Monoclinic ScInAlBP4 from first principles

ScInAlBP4 was built from Ga2AlBN4 (Cm; itself made from GaN by substitution) by replacing Ga by In, then replacing N by P, then replacing 50% of the In by Sc in an ordered pattern.

Structure relaxed by PBEsol in a DFT program. Relaxed separately: the machine-learned potential PET-OMat-S and r2SCAN.

Computing times, on virtual CPUs of a shared Intel Xeon (Granite Rapids) server
Method | k-points | One run
PBEsol | 7×4×7 | 62 s on 1 CPU
r2SCAN | 7×4×7 | 53 s on 1 CPU
PET-OMat-S | n/a | under 1 s on 1 CPU
One run is the wall time to compute the 8-atom cell from scratch, at fixed geometry with those k-points, plus any analysis of its bands, orbitals and charges, which differs between methods.

An atom moved by 0.9 Å as the cell relaxed, so its bonds may not be those that it was built with. The cell's proportions changed by 24% as it relaxed. The formation energy's elemental references include orthorhombic P.

Property | PBEsol | PET-OMat-S | r2SCAN
Band gap (eV) | 0.00 | n/a | 0.16
Formation energy (eV/atom) | −0.324 | −0.314 | n/a
Volume per atom (Å³) | 18.07 | 18.78 | 18.85
Bulk modulus (GPa) | 78 | 70 | 72
Shear modulus (GPa) | 35 | 40 | 43
Debye temperature from elasticity (K) | 391 | 418 | 432

It has no band gap in PBEsol.

At 0 K, PBEsol finds no imaginary vibration at the zone centre.

The crystal is monoclinic (Cm). Its primitive cell in extended XYZ format, in Å:
8
Lattice="0 3.6181 0 -3.6049 0 5.1483 7.8516 -1.8091 -0.1299" pbc="T T T"
B 7.235 0 0.398
P 6.236 1.809 0.775
P 1.134 1.809 1.448
P 3.911 0 3.544
P 0.126 0 4.773
Al 1.466 0 2.895
Sc 3.662 1.809 1.407
In -1.956 0 3.481

Al has 4 P at 2.31 to 2.53 Å; B has 4 P at 1.98 to 2.10 Å.